Y2InCu3 (P4mm)

Y2InCu3 was derived from Y2AgCu3 (P4mm) by replacing Ag by In.

Structure relaxed by r2SCAN in our DFT code. Relaxed separately: PBEsol (our DFT code).

Computing times, on virtual CPUs of a shared AMD EPYC server
Method | k-points | One run
r2SCAN (our DFT code) | 10×10×4 | 78 s on 1 CPU
PBEsol (our DFT code) | 10×10×4 | 54 s on 1 CPU
mBEEF (VASP) | 10×10×4 | not given
LAK (VASP) | 10×10×4 | not given
HSE06 (our DFT code) | 8×8×3 | 1.8 min on 2 CPUs
HSE03+SOC (our DFT code) | 8×8×3 | 2.1 min on 12 CPUs
One run is the wall time to compute the 6-atom cell from scratch, at fixed geometry with those k-points, plus any analysis of its bands, orbitals and charges, which differs between methods.

The plasma energy is the unscreened one, from the bands' slopes on the Fermi surface, which was sampled on a fine grid of its own, and not on the k-mesh. It is not the plasmon's energy, which is shifted by transitions between bands. Among metals that have been measured, Drude fits to optical data mostly come within 10% of such values for simple and noble metals. They are up to about 40% lower for transition metals and their compounds, and lower still for strongly correlated ones. The mean over directions is a root mean square, and can be far from the value in any one direction: here the values in the basal plane and along c differ by a factor of up to 1.6. The product ρλ of resistivity and mean free path follows from the Fermi surface alone, which was sampled on a fine grid of its own, and not on the k-mesh. It assumes one mean free path λ for all electrons, and gives neither ρ nor λ by itself. The smaller it is, the less resistivity a thin film's or wire's surfaces add. As a guide to real films it is rough: among metals that have been measured, fits to resistivity against thickness match it for some, and are larger for most, at times tenfold. The mean over directions is a harmonic one, and can be far from the value in any one direction: here the values in the basal plane and along c differ by a factor of up to 2.0.

The crystal is tetragonal, P4mm (No. 99), with a = 3.337 Å, c = 10.383 Å. Its sites are Cu 1a (0, 0, 0.2975), 1a (0, 0, 0.6481), 1b (1/2, 1/2, 0.1953); Y 1a (0, 0, 0.0233), 1b (1/2, 1/2, 0.4712); In 1b (1/2, 1/2, 0.7927).

Property | r2SCAN | PBEsol
Formation energy (eV/atom) | −0.205 | −0.193
Volume per atom (Å³) | 19.27 | 18.70
Drude plasma energy (mean over directions), in eV | 4.05 | 4.01
Resistivity times mean free path, ρλ (mean over directions), in 10⁻¹⁶ Ω m² | 15.8 | 14.6

It has no band gap in r2SCAN. It has none in HSE06 or HSE03+SOC either.

At 0 K, PBEsol finds an imaginary vibration in a supercell of 192 atoms, which may only come from too few k-points.